Relaxed structures: InAlPAs

Biaxial strain was applied to InAlPAs in the (010) plane. Positive strain is tensile. Indices refer to the conventional cell of the ordered crystal (Pmm2). On the tetragonal axes of the simpler crystal in which P and As aren't told apart, (010) is of the type {100}. The atoms and the rest of the lattice relaxed, so that the only stress is the imposed one.

InAlPAs (Pmm2), relaxed in BEEF-vdW (VASP):
{"group": "Pmm2", "cell": {"a": 4.115, "b": 4.147, "c": 5.871}, "sites": [["Al", "1c", 0.5, 0, 0.7412], ["As", "1d", 0.5, 0.5, 0.9762], ["In", "1b", 0, 0.5, 0.2595], ["P", "1a", 0, 0, 0.5231]]}

InAlPAs (Pmm2), -1.2% biaxial strain in the (010) plane, relaxed in r2SCAN (VASP):
{"group": "Pmm2", "cell": {"a": 4.022, "b": 4.131, "c": 5.722}, "sites": [["Al", "1c", 0.5, 0, 0.7437], ["As", "1d", 0.5, 0.5, 0.9753], ["In", "1b", 0, 0.5, 0.2607], ["P", "1a", 0, 0, 0.5204]]}

InAlPAs (Pmm2), -1.2% biaxial strain in the (010) plane, relaxed in PBEsol (Quantum ESPRESSO):
{"group": "Pmm2", "cell": {"a": 4.017, "b": 4.127, "c": 5.7}, "sites": [["Al", "1c", 0.5, 0, 0.7435], ["As", "1d", 0.5, 0.5, 0.9757], ["In", "1b", 0, 0.5, 0.261], ["P", "1a", 0, 0, 0.5197]]}

InAlPAs (Pmm2), -1.2% biaxial strain in the (010) plane, relaxed in LDA (GPAW):
{"group": "Pmm2", "cell": {"a": 3.985, "b": 4.093, "c": 5.643}, "sites": [["Al", "1c", 0.5, 0, 0.7437], ["As", "1d", 0.5, 0.5, 0.9768], ["In", "1b", 0, 0.5, 0.2609], ["P", "1a", 0, 0, 0.5186]]}

InAlPAs (Pmm2), -1.2% biaxial strain in the (010) plane, relaxed in BEEF-vdW (VASP):
{"group": "Pmm2", "cell": {"a": 4.066, "b": 4.179, "c": 5.801}, "sites": [["Al", "1c", 0.5, 0, 0.7425], ["As", "1d", 0.5, 0.5, 0.9742], ["In", "1b", 0, 0.5, 0.2614], ["P", "1a", 0, 0, 0.5219]]}

InAlPAs (Pmm2), -2.4% biaxial strain in the (010) plane, relaxed in r2SCAN (VASP):
{"group": "Pmm2", "cell": {"a": 3.973, "b": 4.167, "c": 5.653}, "sites": [["Al", "1c", 0.5, 0, 0.7453], ["As", "1d", 0.5, 0.5, 0.9729], ["In", "1b", 0, 0.5, 0.2629], ["P", "1a", 0, 0, 0.5189]]}

InAlPAs (Pmm2), -2.4% biaxial strain in the (010) plane, relaxed in PBEsol (Quantum ESPRESSO):
{"group": "Pmm2", "cell": {"a": 3.969, "b": 4.166, "c": 5.63}, "sites": [["Al", "1c", 0.5, 0, 0.7454], ["As", "1d", 0.5, 0.5, 0.9731], ["In", "1b", 0, 0.5, 0.2634], ["P", "1a", 0, 0, 0.5181]]}

InAlPAs (Pmm2), -2.4% biaxial strain in the (010) plane, relaxed in LDA (GPAW):
{"group": "Pmm2", "cell": {"a": 3.936, "b": 4.132, "c": 5.574}, "sites": [["Al", "1c", 0.5, 0, 0.7455], ["As", "1d", 0.5, 0.5, 0.9742], ["In", "1b", 0, 0.5, 0.2633], ["P", "1a", 0, 0, 0.517]]}

InAlPAs (Pmm2), -2.4% biaxial strain in the (010) plane, relaxed in BEEF-vdW (VASP):
{"group": "Pmm2", "cell": {"a": 4.016, "b": 4.215, "c": 5.731}, "sites": [["Al", "1c", 0.5, 0, 0.7441], ["As", "1d", 0.5, 0.5, 0.972], ["In", "1b", 0, 0.5, 0.2635], ["P", "1a", 0, 0, 0.5204]]}

InAlPAs (Pmm2), -3.6% biaxial strain in the (010) plane, relaxed in r2SCAN (VASP):
{"group": "Pmm2", "cell": {"a": 3.924, "b": 4.207, "c": 5.583}, "sites": [["Al", "1c", 0.5, 0, 0.7472], ["As", "1d", 0.5, 0.5, 0.9702], ["In", "1b", 0, 0.5, 0.2654], ["P", "1a", 0, 0, 0.5172]]}

InAlPAs (Pmm2), -3.6% biaxial strain in the (010) plane, relaxed in PBEsol (Quantum ESPRESSO):
{"group": "Pmm2", "cell": {"a": 3.92, "b": 4.208, "c": 5.561}, "sites": [["Al", "1c", 0.5, 0, 0.7475], ["As", "1d", 0.5, 0.5, 0.9702], ["In", "1b", 0, 0.5, 0.266], ["P", "1a", 0, 0, 0.5162]]}

InAlPAs (Pmm2), -3.6% biaxial strain in the (010) plane, relaxed in LDA (GPAW):
{"group": "Pmm2", "cell": {"a": 3.888, "b": 4.174, "c": 5.506}, "sites": [["Al", "1c", 0.5, 0, 0.7477], ["As", "1d", 0.5, 0.5, 0.9712], ["In", "1b", 0, 0.5, 0.266], ["P", "1a", 0, 0, 0.5151]]}

InAlPAs (Pmm2), -3.6% biaxial strain in the (010) plane, relaxed in BEEF-vdW (VASP):
{"group": "Pmm2", "cell": {"a": 3.967, "b": 4.254, "c": 5.66}, "sites": [["Al", "1c", 0.5, 0, 0.746], ["As", "1d", 0.5, 0.5, 0.9694], ["In", "1b", 0, 0.5, 0.2659], ["P", "1a", 0, 0, 0.5187]]}

InAlPAs (Pmm2), -3.6% biaxial strain in the (010) plane, other dimensions held, relaxed in r2SCAN (VASP):
{"group": "Pmm2", "cell": {"a": 3.924, "b": 4.098, "c": 5.583}, "sites": [["Al", "1c", 0.5, 0, 0.7453], ["As", "1d", 0.5, 0.5, 0.9725], ["In", "1b", 0, 0.5, 0.263], ["P", "1a", 0, 0, 0.5193]]}

InAlPAs (Pmm2), -3.6% biaxial strain in the (010) plane, other dimensions held, relaxed in PBEsol (Quantum ESPRESSO):
{"group": "Pmm2", "cell": {"a": 3.92, "b": 4.092, "c": 5.561}, "sites": [["Al", "1c", 0.5, 0, 0.7452], ["As", "1d", 0.5, 0.5, 0.9728], ["In", "1b", 0, 0.5, 0.2633], ["P", "1a", 0, 0, 0.5186]]}

InAlPAs (Pmm2), -3.6% biaxial strain in the (010) plane, other dimensions held, relaxed in LDA (GPAW):
{"group": "Pmm2", "cell": {"a": 3.888, "b": 4.057, "c": 5.506}, "sites": [["Al", "1c", 0.5, 0, 0.7453], ["As", "1d", 0.5, 0.5, 0.9739], ["In", "1b", 0, 0.5, 0.2632], ["P", "1a", 0, 0, 0.5176]]}

InAlPAs (Pmm2), -3.6% biaxial strain in the (010) plane, other dimensions held, relaxed in BEEF-vdW (VASP):
{"group": "Pmm2", "cell": {"a": 3.967, "b": 4.147, "c": 5.66}, "sites": [["Al", "1c", 0.5, 0, 0.7442], ["As", "1d", 0.5, 0.5, 0.9716], ["In", "1b", 0, 0.5, 0.2636], ["P", "1a", 0, 0, 0.5206]]}
